Relaxed structures: Sn2SSe

Films of Sn2SSe with (11-20) faces were cut to different thicknesses. Each has the bulk's composition, and bare surfaces. Indices refer to the conventional cell of the ordered crystal (R-3m). On the cubic axes of the simpler crystal in which S and Se aren't told apart, (11-20) is of the type {110}. The in-plane lattice was held at the bulk's, and all atoms relaxed.

The (11-20) surface of Sn2SSe (R-3m), 4.1 Å film, relaxed in PBEsol (GPAW):
8
Lattice="7.1444 0 0 -2.3873 6.7429 0 0 0 15.0682" pbc="T T F"
Sn 6.004 3.091 6.492
Sn 1.132 6.574 6.492
Se 3.568 4.833 6.744
S 1.189 1.461 6.987
S -0.004 4.833 8.081
Se 4.762 1.461 8.324
Sn 2.326 3.203 8.576
Sn 4.81 6.463 8.576

The (11-20) surface of Sn2SSe (R-3m), 6.2 Å film, relaxed in PBEsol (GPAW):
12
Lattice="7.1444 0 0 -2.3873 6.7429 0 0 0 17.1364" pbc="T T F"
Sn -1.11 3.2 6.592
Se 3.568 4.833 6.608
Sn 1.102 6.465 6.592
S 1.189 1.461 6.764
Se 4.762 1.461 8.568
Sn 2.346 3.123 8.568
S -0.004 4.833 8.568
Sn 4.79 6.543 8.568
S 1.189 1.461 10.373
Sn -1.11 3.2 10.544
Se 3.568 4.833 10.529
Sn 1.102 6.465 10.544

The (11-20) surface of Sn2SSe (R-3m), 8.3 Å film, relaxed in PBEsol (GPAW):
16
Lattice="7.1444 0 0 -2.3873 6.7429 0 0 0 19.2046" pbc="T T F"
Sn -1.11 3.14 6.43
Sn 1.101 6.525 6.43
Se 3.568 4.833 6.614
S 1.189 1.461 6.765
S -0.004 4.833 8.115
Se 4.762 1.461 8.229
Sn 2.324 3.168 8.429
Sn 4.812 6.497 8.429
Sn 6.005 3.126 10.776
Sn 1.131 6.54 10.776
Se 3.568 4.833 10.976
S 1.189 1.461 11.09
S -0.004 4.833 12.439
Se 4.762 1.461 12.59
Sn 2.295 3.154 12.775
Sn -2.303 6.511 12.775
